Monoclinic Ge2SeTe from first principles

The starting structure is that of GeSe (Pnma), with 1/2 of the Se replaced by Te in one ordered arrangement.

Method
Structure relaxed by rev-vdW-DF2 in the program Quantum ESPRESSO. Also run on that structure: the hybrid HSE06@PBE (GPAW).

Computing times, on virtual CPUs of a shared AMD EPYC server
Method | k-points | One run
rev-vdW-DF2 (Quantum ESPRESSO) | 6×6×2 | 2.7 min on 6 CPUs
revTPSS (VASP) | 6×6×2 | not given
HSE06@PBE (GPAW) | 3×4×1 | not given
One run is the wall time to compute the 8-atom cell from scratch, at fixed geometry with those k-points, plus any analysis of its bands, orbitals and charges, which differs between methods.

Spin-orbit coupling is left out of the properties listed below, though the crystal holds Te.

Structure
The crystal is monoclinic (P21/m). Its primitive cell in POSCAR format:
Ge2SeTe
1.0
4.2671 0 -0.2918
0 4.087 0
-0.6749 0 11.7777
Ge Se Te
4 2 2
Direct
0.2136 0.75 0.1258
0.7864 0.25 0.8742
0.7406 0.25 0.3548
0.2594 0.75 0.6452
0.3871 0.75 0.8681
0.6129 0.25 0.1319
0.7951 0.25 0.632
0.2049 0.75 0.368

Properties
Method | Band gap (eV) | Formation energy (eV/atom) | Volume per atom (Å³)
rev-vdW-DF2 | 0.18 | −0.158 | 25.57
HSE06@PBE | 0.40 | n/a | n/a

Experiment
A sample of this composition has been made, with a cell that fits R3m (Shekhawat et al., 2021).

Stability
The polar vibrations of monochalcogenides of Ge, Sn or Pb are sensitive to the pseudopotential, the basis and, with a narrow gap or none, the k-mesh. Under one functional, two programs can differ on them by tens of cm⁻¹, and even on whether the cell is stable, so a difference between methods needn't come from the functional. At 0 K, local-orbital LDA in the program CP2K finds no imaginary vibration at the zone centre.